Monoclinic TiGe3Si2N8 from first principles

This crystal was modelled from SnGe3Si2N8 (Pm; itself made from Ge3N4 by substitution) by replacing Sn by Ti.

How was it computed?
The DFT code relaxed the cell in PBEsol, with the DFT code's soft PAW datasets, plane waves to 420 eV, Gaussian smearing of 0.02 eV. A copy was also relaxed with the machine-learned potential PET-MAD-S 1.6 and r2SCAN.

Computing times, on virtual CPUs of a shared Intel Xeon (Granite Rapids) server
Method | k-points | One run
PBEsol | 4×9×4 | 3.4 min on 1 CPU
r2SCAN | 4×9×4 | 2.6 min on 1 CPU
PET-MAD-S 1.6 | n/a | under 1 s on 1 CPU
One run is the wall time to compute the 14-atom cell from scratch, at fixed geometry with those k-points, plus any analysis of its bands, orbitals and charges, which differs between methods.

In PBEsol, the conduction edge lies off the points of symmetry and was only roughly located, which at times puts the electron mass 10% or more off.

Where are the atoms?
The crystal is monoclinic (Pm). Its primitive cell in extended XYZ format, in Å:
14
Lattice="-7.9118 0 -0.095 0 3.0376 0 3.8725 0 -6.9138" pbc="T T T"
N -0.062 0 -4.588
N -4.019 1.519 -2.462
N -2.988 0 -4.649
N 2.562 1.519 -4.796
N -1.488 1.519 -6.802
N -2.49 0 -0.161
N -1.031 1.519 -2.403
N -6.623 0 -2.184
Si -3.769 1.519 -4.171
Si -0.273 0 -2.865
Ge -1.49 0 -5.758
Ge -5.697 1.519 -1.726
Ge 1.646 0 -5.255
Ti -2.554 1.519 -1.242

What does the calculation predict?
Property | PBEsol | PET-MAD-S 1.6 | r2SCAN
Band gap (eV) | 2.13 | n/a | 2.49
Formation energy (eV/atom) | −0.684 | −0.764 | −0.731
Volume per atom (Å³) | 11.95 | 11.89 | 11.92
Bulk modulus (GPa) | n/a | 193 | n/a
Harmonic-mean electron mass (m_e) | 1.401 | n/a | n/a

In PBEsol the gap is indirect; the valence edge is mainly N p; the conduction edge is mainly Ti d.

What is known of its stability?
At 0 K, PET-MAD-S 1.6 finds no imaginary vibration in a supercell of 56 atoms.